Relaxed structures: Mo6SnS8

A uniaxial stress strained Mo6SnS8 along [0001]. Positive strain is tensile. The atoms and the rest of the lattice relaxed, so that the only stress is the imposed one.

Mo6SnS8 (R-3), relaxed in PBEsol (GPAW):
{"group": "R-3", "cell": {"a": 9.059, "c": 11.333}, "sites": [["Mo", "18f", 0.0164, 0.1785, 0.3997], ["S", "6c", 0, 0, 0.2405], ["S", "18f", 0.0054, 0.3764, 0.2501], ["Sn", "3a", 0, 0, 0]]}

Mo6SnS8 (R-3), -1.6% uniaxial strain along [0001], relaxed in PBEsol (GPAW):
{"group": "R-3", "cell": {"a": 9.114, "c": 11.151}, "sites": [["Mo", "18f", 0.017, 0.8389, 0.3989], ["S", "6c", 0, 0, 0.2383], ["S", "18f", 0.0065, 0.6278, 0.2514], ["Sn", "3a", 0, 0, 0]]}

Mo6SnS8 (R-3), -0.8% uniaxial strain along [0001], relaxed in PBEsol (GPAW):
{"group": "R-3", "cell": {"a": 9.085, "c": 11.242}, "sites": [["Mo", "18f", 0.0167, 0.1783, 0.3993], ["S", "6c", 0, 0, 0.2393], ["S", "18f", 0.006, 0.3775, 0.2507], ["Sn", "3a", 0, 0, 0]]}

Mo6SnS8 (R-3), +0.8% uniaxial strain along [0001], relaxed in PBEsol (GPAW):
{"group": "R-3", "cell": {"a": 9.032, "c": 11.423}, "sites": [["Mo", "18f", 0.0162, 0.1788, 0.4001], ["S", "6c", 0, 0, 0.2418], ["S", "18f", 0.0048, 0.3753, 0.2496], ["Sn", "3a", 0, 0, 0]]}

Mo6SnS8 (R-3), +1.6% uniaxial strain along [0001], relaxed in PBEsol (GPAW):
{"group": "R-3", "cell": {"a": 9.006, "c": 11.514}, "sites": [["Mo", "18f", 0.016, 0.1791, 0.4006], ["S", "6c", 0, 0, 0.2431], ["S", "18f", 0.0042, 0.3743, 0.2491], ["Sn", "3a", 0, 0, 0]]}

Mo6SnS8 (R-3), +1.6% uniaxial strain along [0001], other dimensions held, relaxed in PBEsol (GPAW):
{"group": "R-3", "cell": {"a": 9.059, "c": 11.514}, "sites": [["Mo", "18f", 0.0158, 0.1781, 0.4008], ["S", "6c", 0, 0, 0.2432], ["S", "18f", 0.0058, 0.3752, 0.2495], ["Sn", "3a", 0, 0, 0]]}
